Relaxed structures: SrZrZn4Sb4

Biaxial strain was applied to SrZrZn4Sb4 in the (001) plane. Positive strain is tensile. Indices refer to the conventional cell of the ordered crystal (P2/m). On the hexagonal axes of the simpler crystal in which Sr and Zr aren't told apart, (001) is of the type {10-10}. The atoms and the rest of the lattice relaxed, so that the only stress is the imposed one.

SrZrZn4Sb4 (P2/m), -1.5% biaxial strain in the (001) plane, relaxed in PBEsol (VASP):
{"group": "P2/m", "cell": {"a": 6.864, "b": 4.419, "c": 7.918, "beta": 90.2}, "sites": [["Sb", "2m", 0.2362, 0, 0.3451], ["Sb", "2n", 0.2764, 0.5, 0.8146], ["Sr", "1a", 0, 0, 0], ["Zn", "2m", 0.3678, 0, 0.6546], ["Zn", "2n", 0.3275, 0.5, 0.1622], ["Zr", "1f", 0, 0.5, 0.5]]}

SrZrZn4Sb4 (P2/m), +1.5% biaxial strain in the (001) plane, relaxed in PBEsol (VASP):
{"group": "P2/m", "cell": {"a": 7.074, "b": 4.553, "c": 7.553, "beta": 91.69}, "sites": [["Sb", "2m", 0.2295, 0, 0.6477], ["Sb", "2n", 0.2802, 0.5, 0.1892], ["Sr", "1a", 0, 0, 0], ["Zn", "2m", 0.3903, 0, 0.3355], ["Zn", "2n", 0.3235, 0.5, 0.8303], ["Zr", "1f", 0, 0.5, 0.5]]}

SrZrZn4Sb4 (P2/m), +3% biaxial strain in the (001) plane, relaxed in PBEsol (VASP):
{"group": "P2/m", "cell": {"a": 7.178, "b": 4.621, "c": 7.393, "beta": 91.97}, "sites": [["Sb", "2m", 0.2282, 0, 0.6405], ["Sb", "2n", 0.2812, 0.5, 0.1887], ["Sr", "1a", 0, 0, 0], ["Zn", "2m", 0.4, 0, 0.3243], ["Zn", "2n", 0.3204, 0.5, 0.8243], ["Zr", "1f", 0, 0.5, 0.5]]}

SrZrZn4Sb4 (P2/m), +3% biaxial strain in the (001) plane, other dimensions held, relaxed in PBEsol (VASP):
{"group": "P2/m", "cell": {"a": 7.178, "b": 4.621, "c": 7.736, "beta": 90.85}, "sites": [["Sb", "2m", 0.2295, 0, 0.6446], ["Sb", "2n", 0.281, 0.5, 0.1894], ["Sr", "1a", 0, 0, 0], ["Zn", "2m", 0.3909, 0, 0.3336], ["Zn", "2n", 0.3243, 0.5, 0.8295], ["Zr", "1f", 0, 0.5, 0.5]]}
